Crystal record: ZnV2P4O14 (P-1)

ZnV2P4O14 was built from CdV2P4O14 (P-1) by replacing Cd by Zn.

Method
We optimised the atoms and lattice with plane-wave PBE in VASP, keeping the symmetry. We then ran the hybrid PBE0 (VASP) on the result.

Computing times, on virtual CPUs of a shared server
Method | k-points | One run
PBE (VASP) | 5×3×3 | 3.8 min on 6 CPUs
PBE0 (VASP) | 3×2×2 | 7.4 min on 16 CPUs
One run is the wall time to compute the 21-atom cell from scratch, at fixed geometry with those k-points, plus any analysis of its bands, orbitals and charges, which differs between methods.

A machine-learned potential finds that this structure, once disturbed, distorts and gains at least 6 meV per atom. The formation energy's elemental references include orthorhombic P. Bulk ZnV2P4O14 was computed with parallel spins. At its relaxed geometry under PBE, one antiparallel start ends within 15 meV per magnetic atom, so the true order is left open.

Structure
data_ZnV2P4O14
_symmetry_space_group_name_H-M 'P-1'
_symmetry_Int_Tables_number 2
_cell_length_a 4.872
_cell_length_b 6.94
_cell_length_c 7.78
_cell_angle_alpha 89.29
_cell_angle_beta 86.05
_cell_angle_gamma 73.71
loop_
_atom_site_label
_atom_site_fract_x
_atom_site_fract_y
_atom_site_fract_z
O1 0.2219 0.4198 0.6801
O2 0.8945 0.3138 0.0873
O3 0.4863 0.7834 0.0902
O4 0.2932 0.4428 0.2067
O5 0.6114 0.1311 0.5887
O6 0.1685 0.0709 0.7525
O7 0.0446 0.2419 0.396
P1 0.0156 0.3861 0.2477
P2 0.3877 0.1972 0.7357
V1 0.5 0.5 0
V2 0 0 0.5
Zn1 0 0 0

Properties
Method | Band gap (eV) | Formation energy (eV/atom) | Spin moment per atom (μB) | Volume per atom (Å³)
PBE | 0.16 | −2.131 | 0.19 | 11.99
PBE0 | 3.88 | n/a | 0.19 | n/a

The PBE gap is so narrow that the bands may be crossed or inverted.

Stability
At 0 K, the machine-learned potential SevenNet-l3i5 finds it unstable, with imaginary vibration at the zone centre (down to 65i cm⁻¹).